Relaxed structures: K2P3

One point defect at a time was put into K2P3: P vacancy (4-fold site); P interstitial. The perfect cell has 30 atoms. Its lattice was held, and the atoms relaxed.

K2P3 (Fmmm), relaxed in HSE06:
{"group": "Fmmm", "cell": {"a": 8.665, "b": 9.394, "c": 14.377}, "sites": [["K", "8f", 0.25, 0.25, 0.25], ["K", "8h", 0, 0.2278, 0], ["P", "8i", 0, 0, 0.3498], ["P", "16n", 0.2144, 0, 0.4253]]}

K2P3 (Fmmm), relaxed in PBEsol:
{"group": "Fmmm", "cell": {"a": 8.526, "b": 9.259, "c": 14.147}, "sites": [["K", "8f", 0.25, 0.25, 0.25], ["K", "8h", 0, 0.2303, 0], ["P", "8i", 0, 0, 0.3466], ["P", "16n", 0.219, 0, 0.4237]]}

K2P3 (Fmmm), relaxed in r2SCAN:
{"group": "Fmmm", "cell": {"a": 8.617, "b": 9.338, "c": 14.296}, "sites": [["K", "8f", 0.25, 0.25, 0.25], ["K", "8h", 0, 0.2272, 0], ["P", "8i", 0, 0, 0.3484], ["P", "16n", 0.2163, 0, 0.4246]]}

A neutral P vacancy (4-fold site) in K2P3 (Fmmm), 30-atom cell, spin-polarized, relaxed in HSE06:
29
Lattice="0 4.6968 -7.1884 0 4.6968 7.1884 12.9968 4.6968 0" pbc="T T T"
K 2.231 6.882 -3.679
K 6.429 6.873 -3.686
K 10.829 7.074 -3.54
P 8.706 4.709 -2.114
P 12.955 9.404 -2.113
P 5.402 9.294 -1.262
P 3.239 9.291 -1.25
P 1.812 4.701 -1.025
P 6.852 4.697 -1.025
P 10.552 4.736 -1.012
P 11.109 9.436 -1.011
K 4.33 2.743 -0.045
K 0.07 7.321 0.048
K 8.596 7.318 0.047
K 0.006 2.159 0.067
K 4.333 6.613 0.065
K 8.66 11.552 0.067
P 2.611 9.615 0.837
P 6.051 9.608 0.82
P 1.824 4.711 1.125
P 6.841 4.706 1.125
P 10.539 4.739 1.134
P 11.122 9.433 1.135
P 4.337 8.972 2.074
P 8.685 4.71 2.225
P 12.976 9.408 2.225
K 6.469 7.049 3.579
K 2.195 7.055 3.578
K 10.833 7.074 3.648

A neutral P vacancy (4-fold site) in K2P3 (Fmmm), 30-atom cell, spin-polarized, relaxed in PBEsol:
29
Lattice="0 4.6297 -7.0734 0 4.6297 7.0734 12.7892 4.6297 0" pbc="T T T"
K 2.188 6.808 -3.604
K 6.334 6.796 -3.614
K 10.648 6.969 -3.492
P 8.57 4.615 -2.135
P 12.746 9.247 -2.134
P 3.158 9.16 -1.231
P 5.334 9.157 -1.248
P 1.817 4.66 -1.037
P 6.71 4.66 -1.039
P 10.424 4.691 -1.026
P 10.892 9.32 -1.025
K 4.262 2.708 -0.064
K 0.066 7.196 0.039
K 8.463 7.193 0.039
K 0.006 2.146 0.054
K 4.264 6.523 0.07
K 8.523 11.405 0.053
P 5.975 9.486 0.84
P 2.549 9.495 0.863
P 1.826 4.614 1.122
P 6.7 4.609 1.121
P 10.413 4.641 1.13
P 10.903 9.273 1.131
P 4.267 8.824 2.087
P 8.552 4.663 2.227
P 12.764 9.294 2.228
K 2.142 6.944 3.535
K 6.385 6.937 3.536
K 10.67 6.968 3.58

A neutral P vacancy (4-fold site) in K2P3 (Fmmm), 30-atom cell, spin-polarized, relaxed in r2SCAN:
29
Lattice="0 4.669 -7.148 0 4.669 7.148 12.9252 4.669 0" pbc="T T T"
K 6.4 6.851 -3.655
K 2.215 6.858 -3.649
K 10.769 7.029 -3.53
P 8.657 4.682 -2.13
P 12.885 9.355 -2.129
P 3.211 9.242 -1.235
P 5.385 9.239 -1.245
P 1.816 4.672 -1.033
P 6.8 4.672 -1.034
P 10.51 4.706 -1.025
P 11.032 9.369 -1.024
K 4.307 2.739 -0.041
K 0.068 7.281 0.035
K 8.549 7.279 0.035
K 0.011 2.136 0.052
K 4.309 6.566 0.072
K 8.609 11.474 0.051
P 6.029 9.555 0.846
P 2.586 9.556 0.861
P 1.825 4.681 1.124
P 6.791 4.678 1.122
P 10.499 4.703 1.129
P 11.042 9.375 1.13
P 4.312 8.911 2.098
P 8.641 4.68 2.225
P 12.9 9.348 2.226
K 2.164 7.015 3.565
K 6.45 7.011 3.566
K 10.774 7.028 3.618

A neutral P interstitial in K2P3 (Fmmm), 30-atom cell, spin-polarized, relaxed in HSE06:
31
Lattice="0 4.6968 -7.1884 0 4.6968 7.1884 12.9968 4.6968 0" pbc="T T T"
K 10.743 6.955 -3.784
K 6.493 7.091 -3.593
K 2.104 7.142 -3.46
P 8.568 4.684 -2.247
P 0 4.945 -2.174
P 4.333 9.45 -2.128
P 11.121 9.131 -1.297
P 10.43 4.579 -1.18
P 6.721 4.648 -1.143
P 6.221 9.421 -1.1
P 2.529 9.443 -0.957
P 1.768 4.817 -0.891
K 12.978 6.607 -0.47
K 8.64 7.219 -0.091
K 8.605 11.514 -0.061
K 4.362 6.89 0.005
K 4.376 2.56 0.114
K 12.977 12.011 0.172
P 10.966 9.455 0.839
P 6.749 4.73 1.003
P 10.454 4.704 0.962
P 6.311 9.388 1.05
P 1.663 4.406 1.234
P 2.606 9.419 1.182
P 12.619 8.573 1.979
P 8.611 4.624 2.065
P 4.499 9.451 2.193
P 0.718 5.531 2.844
K 6.55 7.008 3.535
K 10.598 6.815 3.638
K 2.636 7.54 3.967

A neutral P interstitial in K2P3 (Fmmm), 30-atom cell, spin-polarized, relaxed in PBEsol (doubtful):
31
Lattice="0 4.6297 -7.0734 0 4.6297 7.0734 12.7892 4.6297 0" pbc="T T T"
K 10.586 6.877 -3.699
K 6.394 7.001 -3.549
K 2.115 6.978 -3.41
P 8.429 4.638 -2.267
P 4.251 9.298 -2.158
P 12.754 9.468 -2.183
P 10.302 4.515 -1.197
P 6.573 4.567 -1.16
P 10.869 9.029 -1.25
P 6.146 9.304 -1.12
P 2.434 9.306 -0.984
P 1.736 4.743 -0.894
K 12.76 6.559 -0.469
K 8.495 7.1 -0.102
K 8.481 11.369 -0.065
K 4.283 6.808 0.005
K 4.295 2.505 0.096
K 12.768 11.811 0.175
P 10.792 9.305 0.899
P 6.606 4.673 0.995
P 10.33 4.663 0.955
P 6.244 9.253 1.041
P 1.706 4.384 1.247
P 2.521 9.274 1.168
P 12.47 8.395 2.005
P 8.477 4.549 2.059
P 4.426 9.338 2.186
P 0.72 5.446 2.899
K 6.443 6.907 3.463
K 10.391 6.73 3.579
K 2.624 7.432 3.907

A neutral P interstitial in K2P3 (Fmmm), 30-atom cell, spin-polarized, relaxed in r2SCAN:
31
Lattice="0 4.669 -7.148 0 4.669 7.148 12.9252 4.669 0" pbc="T T T"
K 10.696 6.924 -3.749
K 6.461 7.051 -3.581
K 2.105 7.068 -3.45
P 8.52 4.663 -2.262
P 12.899 9.578 -2.174
P 4.309 9.369 -2.142
P 11.021 9.093 -1.271
P 10.39 4.549 -1.193
P 6.666 4.606 -1.155
P 6.199 9.367 -1.105
P 2.496 9.383 -0.972
P 1.752 4.786 -0.897
K 12.905 6.584 -0.455
K 8.581 7.175 -0.105
K 8.57 11.435 -0.072
K 4.325 6.831 0.015
K 4.338 2.551 0.102
K 12.9 11.942 0.168
P 10.896 9.373 0.878
P 6.698 4.7 0.999
P 10.415 4.692 0.956
P 6.284 9.327 1.053
P 1.694 4.422 1.241
P 2.567 9.351 1.175
P 12.585 8.522 2
P 8.567 4.584 2.061
P 4.466 9.416 2.194
P 0.726 5.526 2.867
K 6.514 6.957 3.507
K 10.525 6.789 3.602
K 2.66 7.496 3.96
